VNO (I41md)

VNO was modelled from NbNO (I41md) by replacing Nb by V.

We optimised the atoms and lattice with plane-wave r2SCAN in our DFT code, keeping the symmetry. We then ran the hybrid HSE06 (our DFT code) on the result. For comparison we relaxed it with PBEsol (our DFT code).

Computing times, on virtual CPUs of a shared AMD EPYC server
Method | k-points | One run
r2SCAN (our DFT code) | 7×7×7 | 26 s on 1 CPU
PBEsol (our DFT code) | 7×7×7 | 17 s on 1 CPU
r2SCAN+rVV10 (our DFT code) | 7×7×7 | 12 s on 1 CPU
MS0 (VASP) | 7×7×7 | not given
PBE0-1/3 (VASP) | 4×4×4 | not given
HSE06 (our DFT code) | 4×4×4 | 47 s on 1 CPU
RPA@r2SCAN (VASP) | n/a | not given
PBEsol+DMFT (w2dynamics) | 14×14×14 | not given
One run is the wall time to compute the 6-atom cell from scratch, at fixed geometry with those k-points, plus any analysis of its bands, orbitals and charges, which differs between methods. Semilocal runs correct the energies, forces and stresses of HSE06 (our DFT code) for a coarse k-mesh, and a single run's time leaves them out. The RPA's time for a cell covers about twenty starts of its program, on the primitive cell and several k-meshes, which count as one run. DMFT's k-points and times are for primitive cells, which can have fewer atoms, and one run covers its bands and all the iterations of its loop.

A machine-learned potential finds that this structure, once disturbed, distorts and gains at least 13 meV per atom. The HSE06 k-mesh is coarse, which can put its gap about 0.05 eV off.

The crystal is tetragonal (I41md). Its primitive cell in fractional coordinates:
a, b, c = 3.66, 3.66, 5.488 Å; α, β, γ = 109.48°, 70.52°, 90°
N 0.8109 0.1891 0.3783
N 0.5609 0.9391 0.8783
O 0.2471 0.7529 0.5059
O 0.9971 0.5029 0.0059
V 0.9897 0.0103 0.0207
V 0.7397 0.7603 0.5207

Band gap (eV): r2SCAN gives 0.58, HSE06 gives 1.28, PBEsol gives 0.32
Formation energy (eV/atom): r2SCAN gives −1.521, PBEsol gives −1.414
Volume per atom (Å³): r2SCAN gives 10.81, PBEsol gives 10.72
Harmonic-mean electron mass (m_e): r2SCAN gives 0.476, HSE06 gives 0.492, PBEsol gives 0.403
Harmonic-mean hole mass (m_e): r2SCAN gives 0.42, HSE06 gives 0.46, PBEsol gives 0.35
Highest TO phonon at Γ (cm⁻¹): PBEsol gives 836

In r2SCAN the gap is indirect; the valence edge is mainly N p and O p; the conduction edge is mainly V d. PBE0-1/3 typically makes a semiconductor's gap 1.1 eV too wide. The hybrid PBE0-1/3 in the program VASP disagrees on the band gap, giving 2.62 eV. Dynamical mean-field theory (PBEsol+DMFT in w2dynamics; U = 5.8 eV and J = 0.64 eV on V d; a static U of 6 eV on N p and 8 eV on O p) describes the paramagnet at 600 K. Such results depend on U and J, and a gap is typically 0.6 eV off. The paramagnet is an insulator, whose gap is set by a wide band with few states. It has a gap of about 0.7 eV and no large unscreened d moment.

At 0 K, PBEsol finds it unstable, with imaginary vibration at the zone centre (down to 254i cm⁻¹). The RPA's numerical error is about 5 meV per atom in a crystal with a clear gap and 15 in one without, or at times three times that, so it doesn't resolve smaller differences. In RPA@r2SCAN (VASP), at the r2SCAN geometry, this crystal's formation energy from the elements is −1.257 eV/atom.